Relaxed structures: Zr3FeSi3

In Zr3FeSi3, one Fe atom in 6 was replaced by Mn or Co. All runs used one cell of 42 atoms, in which the atoms and the lattice relaxed.

Zr3FeSi3 (C2/m), relaxed in r2SCAN:
{"group": "C2/m", "cell": {"a": 9.912, "b": 3.862, "c": 12.877, "beta": 110.61}, "sites": [["Fe", "4i", 0.2394, 0.5, 0.4144], ["Si", "4i", 0.0435, 0.5, 0.2401], ["Si", "4i", 0.1147, 0.5, 0.0749], ["Si", "4i", 0.1378, 0.5, 0.5494], ["Zr", "4i", 0.0256, 0, 0.3812], ["Zr", "4i", 0.104, 0, 0.9186], ["Zr", "4i", 0.2454, 0, 0.2266]]}

Zr3FeSi3 (C2/m), relaxed in HSE06:
{"group": "C2/m", "cell": {"a": 9.86, "b": 3.857, "c": 12.826, "beta": 110.68}, "sites": [["Fe", "4i", 0.2408, 0.5, 0.4158], ["Si", "4i", 0.0444, 0.5, 0.2413], ["Si", "4i", 0.1152, 0.5, 0.0748], ["Si", "4i", 0.1391, 0.5, 0.5502], ["Zr", "4i", 0.0268, 0, 0.3823], ["Zr", "4i", 0.1031, 0, 0.918], ["Zr", "4i", 0.245, 0, 0.2258]]}

Mn substituting for Fe in Zr3FeSi3 (C2/m), 1 in 6, relaxed in r2SCAN:
42
Lattice="4.955 -5.7992 -0.0066 -4.955 -5.7992 0.0066 4.5282 0 -12.0724" pbc="T T T"
Si 5.326 -9.666 -11.169
Si 5.326 -5.799 -11.169
Si 5.326 -1.933 -11.169
Zr 3.13 -7.734 -11.087
Zr 8.086 -5.799 -11.094
Zr 3.13 -3.865 -11.087
Zr 5.933 -7.733 -9.341
Zr 0.979 -5.799 -9.336
Zr 5.933 -3.866 -9.341
Si 3.872 -9.663 -9.176
Si 3.874 -5.799 -9.174
Si 3.872 -1.936 -9.176
Zr 3.049 -7.73 -7.474
Zr -1.896 -5.799 -7.467
Zr 3.049 -3.868 -7.474
Fe 0.073 -7.738 -7.075
Fe 5.038 -5.799 -7.077
Fe 0.073 -3.86 -7.075
Si 1.122 -9.663 -6.631
Si 1.118 -5.799 -6.637
Si 1.122 -1.935 -6.631
Si 3.414 -5.799 -5.453
Si 3.406 -9.653 -5.449
Si 3.406 -1.946 -5.449
Fe 4.464 -7.726 -5.007
Mn -0.499 -5.799 -4.979
Fe 4.464 -3.873 -5.007
Zr 1.458 -7.72 -4.601
Zr 6.435 -5.799 -4.608
Zr 1.458 -3.879 -4.601
Si 0.655 -9.664 -2.897
Si 0.66 -5.799 -2.876
Si 0.655 -1.935 -2.897
Zr -1.407 -7.73 -2.732
Zr 3.556 -5.799 -2.739
Zr -1.407 -3.868 -2.732
Zr 1.399 -7.736 -0.978
Zr -3.56 -5.799 -0.975
Zr 1.399 -3.862 -0.978
Si -0.799 -9.664 -0.901
Si -0.804 -5.799 -0.897
Si -0.799 -1.934 -0.901

Mn substituting for Fe in Zr3FeSi3 (C2/m), 1 in 6, relaxed in PBEsol:
42
Lattice="4.9266 -5.7501 -0.0028 -4.9266 -5.7501 0.0028 4.493 0 -11.9991" pbc="T T T"
Si 5.295 -9.584 -11.101
Si 5.295 -5.75 -11.1
Si 5.295 -1.916 -11.101
Zr 3.101 -7.668 -11.024
Zr 8.029 -5.75 -11.028
Zr 3.101 -3.832 -11.024
Zr 5.892 -7.668 -9.277
Zr 0.965 -5.75 -9.277
Zr 5.892 -3.832 -9.277
Si 3.834 -9.582 -9.124
Si 3.837 -5.75 -9.123
Si 3.834 -1.918 -9.124
Zr 3.018 -7.664 -7.435
Zr -1.904 -5.75 -7.434
Zr 3.018 -3.836 -7.435
Fe 0.062 -7.67 -7.043
Fe 5.001 -5.75 -7.045
Fe 0.062 -3.83 -7.043
Si 1.116 -9.58 -6.589
Si 1.115 -5.75 -6.597
Si 1.116 -1.92 -6.589
Si 3.373 -9.569 -5.418
Si 3.383 -5.75 -5.421
Si 3.373 -1.931 -5.418
Fe 4.438 -7.659 -4.962
Fe 4.438 -3.841 -4.962
Mn -0.498 -5.75 -4.941
Zr 1.457 -7.655 -4.565
Zr 6.404 -5.75 -4.57
Zr 1.457 -3.845 -4.565
Si 0.658 -9.582 -2.874
Si 0.665 -5.75 -2.854
Si 0.658 -1.918 -2.874
Zr -1.4 -7.662 -2.724
Zr 3.534 -5.75 -2.726
Zr -1.4 -3.839 -2.724
Zr 1.394 -7.67 -0.968
Zr -3.537 -5.75 -0.969
Zr 1.394 -3.83 -0.968
Si -0.802 -9.582 -0.897
Si -0.807 -5.75 -0.891
Si -0.802 -1.919 -0.897

Mn substituting for Fe in Zr3FeSi3 (C2/m), 1 in 6, relaxed in HSE06:
42
Lattice="4.9277 -5.7938 -0.0121 -4.9277 -5.7938 0.0121 4.5169 0 -12.0288" pbc="T T T"
Si 5.316 -9.657 -11.132
Si 5.317 -5.794 -11.133
Zr 8.061 -5.794 -11.05
Si 5.316 -1.931 -11.132
Zr 3.133 -7.726 -11.036
Zr 3.133 -3.861 -11.036
Zr 5.912 -7.724 -9.321
Zr 0.986 -5.794 -9.312
Zr 5.912 -3.863 -9.321
Si 3.864 -9.653 -9.129
Si 3.867 -5.794 -9.124
Si 3.864 -1.935 -9.129
Zr 3.047 -7.723 -7.434
Zr -1.86 -5.794 -7.417
Zr 3.047 -3.865 -7.434
Fe 0.09 -7.736 -7.035
Fe 5.025 -5.794 -7.036
Fe 0.09 -3.852 -7.035
Si 1.118 -9.658 -6.616
Si 1.108 -5.794 -6.621
Si 1.118 -1.93 -6.616
Si 3.406 -9.648 -5.42
Si 3.41 -5.794 -5.427
Si 3.406 -1.94 -5.42
Fe 4.44 -7.719 -5.012
Mn -0.49 -5.794 -4.972
Fe 4.44 -3.869 -5.012
Zr 1.439 -7.71 -4.6
Zr 6.399 -5.794 -4.605
Zr 1.439 -3.877 -4.6
Si 0.65 -9.655 -2.901
Si 0.654 -5.794 -2.882
Si 0.65 -1.933 -2.901
Zr -1.401 -7.729 -2.702
Zr 3.539 -5.794 -2.722
Zr -1.401 -3.859 -2.702
Zr 1.384 -7.728 -0.984
Zr -3.547 -5.794 -0.976
Zr 1.384 -3.859 -0.984
Si -0.801 -9.656 -0.894
Si -0.806 -5.794 -0.892
Si -0.801 -1.931 -0.894

Co substituting for Fe in Zr3FeSi3 (C2/m), 1 in 6, relaxed in r2SCAN:
42
Lattice="4.9604 -5.7864 -0.0009 -4.9604 -5.7864 0.0009 4.5193 0 -12.0455" pbc="T T T"
Si 5.317 -9.644 -11.143
Zr 3.117 -7.714 -11.068
Si 5.319 -5.786 -11.143
Zr 8.077 -5.786 -11.069
Zr 3.117 -3.858 -11.068
Si 5.317 -1.929 -11.143
Zr 5.934 -7.713 -9.315
Zr 0.974 -5.786 -9.314
Zr 5.934 -3.86 -9.315
Si 3.868 -9.645 -9.156
Si 3.867 -5.786 -9.158
Si 3.868 -1.928 -9.156
Zr 3.053 -7.715 -7.455
Zr -1.915 -5.786 -7.458
Zr 3.053 -3.858 -7.455
Fe 5.008 -5.786 -7.053
Fe 0.055 -7.711 -7.048
Fe 0.055 -3.862 -7.048
Si 1.114 -9.646 -6.618
Si 1.125 -5.786 -6.615
Si 1.114 -1.927 -6.618
Si 3.392 -9.651 -5.428
Si 3.396 -5.786 -5.421
Si 3.392 -1.922 -5.428
Fe 4.45 -7.723 -4.992
Co -0.501 -5.786 -4.99
Fe 4.45 -3.85 -4.992
Zr 1.485 -7.731 -4.591
Zr 6.42 -5.786 -4.593
Zr 1.485 -3.842 -4.591
Si 0.651 -9.645 -2.889
Si 0.667 -5.786 -2.893
Si 0.651 -1.927 -2.889
Zr -1.413 -7.718 -2.729
Zr 3.545 -5.786 -2.728
Zr -1.413 -3.855 -2.729
Zr 1.405 -7.713 -0.98
Zr -3.554 -5.786 -0.979
Zr 1.405 -3.859 -0.98
Si -0.796 -9.643 -0.903
Si -0.79 -5.786 -0.907
Si -0.796 -1.929 -0.903

Co substituting for Fe in Zr3FeSi3 (C2/m), 1 in 6, relaxed in PBEsol:
42
Lattice="4.9302 -5.7416 0.0024 -4.9302 -5.7416 -0.0024 4.4839 0 -11.9727" pbc="T T T"
Si 5.287 -9.569 -11.076
Si 5.287 -5.742 -11.076
Si 5.287 -1.914 -11.076
Zr 3.09 -7.654 -11.005
Zr 8.02 -5.742 -11.002
Zr 3.09 -3.829 -11.005
Zr 5.888 -7.653 -9.254
Zr 0.959 -5.742 -9.255
Zr 5.888 -3.83 -9.254
Si 3.827 -9.57 -9.105
Si 3.826 -5.742 -9.106
Si 3.827 -1.914 -9.105
Zr 3.021 -7.656 -7.415
Zr -1.914 -5.742 -7.419
Zr 3.021 -3.827 -7.415
Fe 0.048 -7.653 -7.021
Fe 4.969 -5.742 -7.021
Fe 0.048 -3.831 -7.021
Si 1.11 -9.572 -6.578
Si 1.116 -5.742 -6.573
Si 1.11 -1.911 -6.578
Si 3.363 -9.576 -5.396
Si 3.366 -5.742 -5.388
Si 3.363 -1.907 -5.396
Fe 4.424 -7.663 -4.948
Co -0.499 -5.742 -4.947
Fe 4.424 -3.82 -4.948
Zr 1.479 -7.67 -4.559
Zr 6.387 -5.742 -4.557
Zr 1.479 -3.813 -4.559
Si 0.657 -9.571 -2.868
Si 0.67 -5.742 -2.872
Si 0.657 -1.912 -2.868
Zr -1.403 -7.66 -2.717
Zr 3.526 -5.742 -2.714
Zr -1.403 -3.823 -2.717
Zr 1.396 -7.654 -0.971
Zr -3.533 -5.742 -0.972
Zr 1.396 -3.829 -0.971
Si -0.8 -9.569 -0.898
Si -0.795 -5.742 -0.903
Si -0.8 -1.914 -0.898

Co substituting for Fe in Zr3FeSi3 (C2/m), 1 in 6, relaxed in HSE06:
42
Lattice="4.9391 -5.7737 -0.0047 -4.9391 -5.7737 0.0047 4.5092 0 -11.9977" pbc="T T T"
Si 5.306 -9.623 -11.101
Si 5.312 -5.774 -11.1
Si 5.306 -1.924 -11.101
Zr 3.115 -7.699 -11.017
Zr 8.055 -5.774 -11.023
Zr 3.115 -3.849 -11.017
Zr 5.921 -7.697 -9.29
Zr 0.982 -5.774 -9.285
Zr 5.921 -3.851 -9.29
Si 3.867 -9.624 -9.106
Si 3.866 -5.774 -9.111
Si 3.867 -1.924 -9.106
Zr 3.055 -7.697 -7.417
Zr -1.898 -5.774 -7.42
Zr 3.055 -3.85 -7.417
Fe 0.063 -7.689 -6.992
Fe 4.996 -5.774 -7.011
Fe 0.063 -3.858 -6.992
Si 1.103 -9.622 -6.601
Si 1.125 -5.774 -6.6
Si 1.103 -1.925 -6.601
Si 3.387 -9.631 -5.395
Si 3.391 -5.774 -5.392
Si 3.387 -1.917 -5.395
Fe 4.426 -7.705 -4.993
Co -0.494 -5.774 -4.994
Fe 4.426 -3.842 -4.993
Zr 1.481 -7.719 -4.579
Zr 6.376 -5.774 -4.589
Zr 1.481 -3.829 -4.579
Si 0.642 -9.624 -2.89
Si 0.668 -5.774 -2.89
Si 0.642 -1.924 -2.89
Zr -1.408 -7.694 -2.711
Zr 3.525 -5.774 -2.71
Zr -1.408 -3.853 -2.711
Zr 1.399 -7.697 -0.984
Zr -3.542 -5.774 -0.982
Zr 1.399 -3.85 -0.984
Si -0.798 -9.62 -0.899
Si -0.787 -5.774 -0.897
Si -0.798 -1.927 -0.899
